Relaxed structures: Sn2Si3Ge5

A uniaxial stress strained Sn2Si3Ge5 along [100]. Positive strain is tensile. Indices refer to the conventional cell of the ordered crystal (C2). On the cubic axes of the simpler crystal in which Si and Sn aren't told apart, [100] is of the type <210>. The atoms and the rest of the lattice relaxed, so that the only stress is the imposed one.

Sn2Si3Ge5 (C2), -1% uniaxial strain along [100], relaxed in PBEsol (VASP):
{"group": "C2", "cell": {"a": 12.691, "b": 5.78, "c": 9.016, "beta": 134.31}, "sites": [["Ge", "2b", 0, 0.9051, 0.5], ["Ge", "4c", 0.0814, 0.4504, 0.2764], ["Ge", "4c", 0.1925, 0.97, 0.0804], ["Si", "2a", 0, 0.2025, 0], ["Si", "4c", 0.1055, 0.7004, 0.8097], ["Sn", "4c", 0.1989, 0.2004, 0.6042]]}

Sn2Si3Ge5 (C2), -2% uniaxial strain along [100], relaxed in PBEsol (VASP):
{"group": "C2", "cell": {"a": 12.563, "b": 5.8, "c": 8.959, "beta": 133.84}, "sites": [["Ge", "2b", 0, 0.9045, 0.5], ["Ge", "4c", 0.0815, 0.45, 0.2764], ["Ge", "4c", 0.1925, 0.9696, 0.0803], ["Si", "2a", 0, 0.2029, 0], ["Si", "4c", 0.1054, 0.7007, 0.8098], ["Sn", "4c", 0.1987, 0.2011, 0.6041]]}

Sn2Si3Ge5 (C2), -3% uniaxial strain along [100], relaxed in PBEsol (VASP):
{"group": "C2", "cell": {"a": 12.435, "b": 5.821, "c": 8.901, "beta": 133.34}, "sites": [["Ge", "2b", 0, 0.904, 0.5], ["Ge", "4c", 0.0815, 0.4495, 0.2764], ["Ge", "4c", 0.1925, 0.9691, 0.0803], ["Si", "2a", 0, 0.2032, 0], ["Si", "4c", 0.1054, 0.7011, 0.8098], ["Sn", "4c", 0.1986, 0.2017, 0.604]]}

Sn2Si3Ge5 (C2), -3% uniaxial strain along [100], other dimensions held, relaxed in PBEsol (VASP):
{"group": "C2", "cell": {"a": 12.435, "b": 5.76, "c": 8.936, "beta": 133.87}, "sites": [["Ge", "2b", 0, 0.9031, 0.5], ["Ge", "4c", 0.0816, 0.4492, 0.2765], ["Ge", "4c", 0.1924, 0.969, 0.0801], ["Si", "2a", 0, 0.2034, 0], ["Si", "4c", 0.1053, 0.7014, 0.8097], ["Sn", "4c", 0.1985, 0.2022, 0.6041]]}
